Crystal record: Pt6ZnIn (P4/mmm)

Pt6ZnIn was built from Pt6ZnSn (Cmmm; itself made from Pt3Al by substitution) by replacing Sn by In.

How was it computed?
PBE: plane-wave DFT (VASP), gave the structure
MACE-MPA-0: machine-learned potential, relaxed for itself

Computing times, on virtual CPUs of a shared server
Method | k-points | One run
PBE (VASP) | 7×7×9 | 2.8 min on 1 CPU
MACE-MPA-0 | n/a | under 1 s on 1 CPU
One run is the wall time to compute the 8-atom cell from scratch, at fixed geometry with those k-points, plus any analysis of its bands, orbitals and charges, which differs between methods.

The density of states is a broadened average over interpolated bands, and can be 20% or more from the value at the Fermi level itself.

Where are the atoms?
data_Pt6ZnIn
_symmetry_space_group_name_H-M 'P4/mmm'
_symmetry_Int_Tables_number 123
_cell_length_a 5.66
_cell_length_b 5.66
_cell_length_c 3.967
_cell_angle_alpha 90
_cell_angle_beta 90
_cell_angle_gamma 90
loop_
_atom_site_label
_atom_site_fract_x
_atom_site_fract_y
_atom_site_fract_z
Zn1 0.5 0.5 0.5
In1 0 0 0.5
Pt1 0.2555 0.2555 0
Pt2 0 0.5 0.5

What is known of its stability?
At 0 K, MACE-MPA-0 finds no imaginary vibration in a supercell of 64 atoms.

What does the calculation predict?
Formation energy (eV/atom): PBE gives −0.325, MACE-MPA-0 gives −0.344
Volume per atom (Å³): PBE gives 15.88, MACE-MPA-0 gives 15.91
Bulk modulus (GPa): MACE-MPA-0 gives 190
Density of states at E_F (states/eV per atom): PBE gives 0.85

It has no band gap in PBE, and the states at the Fermi level are mainly Pt d.